Relaxed structures: AlN

One point defect at a time was put into AlN: N vacancy; H interstitial. The perfect cell has 48 atoms. Its lattice was held, and the atoms relaxed.

A neutral H interstitial in AlN (P63mc), 48-atom cell, spin-polarized, relaxed in PBEsol (VASP):
49
Lattice="-4.9836 0 -6.2273 -4.9836 -5.393 3.1136 -4.9836 5.393 3.1136" pbc="T T T"
N -6.893 0.877 -4.679
Al -4.991 0.877 -4.668
N -9.401 -3.614 -3.112
N -6.859 -1.794 -3.099
N -9.37 1.792 -3.123
Al -7.47 1.782 -3.123
N -9.371 -0.914 -1.569
Al -7.471 -0.904 -1.56
N -4.388 -0.907 -1.562
N -11.842 0.861 -1.569
Al -9.951 0.886 -1.57
N -6.884 0.892 -1.561
Al -4.981 0.89 -1.563
N -9.371 4.482 -1.566
N -9.38 -3.608 -0.009
Al -7.477 -3.603 -0.018
N -11.868 -1.813 -0.012
Al -9.965 -1.81 -0.012
N -6.893 -1.804 -0.005
Al -4.996 -1.803 -0.015
Al -12.459 1.799 -0.032
N -9.371 1.788 -0.014
Al -7.47 1.793 -0.006
N -4.397 1.792 -0.009
Al -2.493 1.781 -0.008
Al -9.951 3.586 -0.007
N -6.884 3.591 -0.016
N -6.893 -4.5 1.54
H -3.305 -2.71 1.542
Al -12.454 -0.906 1.54
N -9.38 -0.908 1.542
N -4.417 -0.892 1.548
Al -2.492 -0.931 1.547
N -11.877 0.894 1.534
Al -9.975 0.885 1.529
Al -7.471 4.49 1.539
Al -7.477 -0.902 1.551
N -6.893 0.898 1.557
Al -4.992 0.907 1.551
Al -9.965 -1.803 3.1
N -6.893 -1.814 3.102
Al -4.996 -1.806 3.108
N -9.401 1.783 3.088
Al -7.476 1.802 3.123
N -6.859 3.602 3.079
Al -4.967 3.59 3.101
N -9.372 -0.904 4.655
Al -7.471 -0.917 4.659
Al -9.98 0.884 4.658
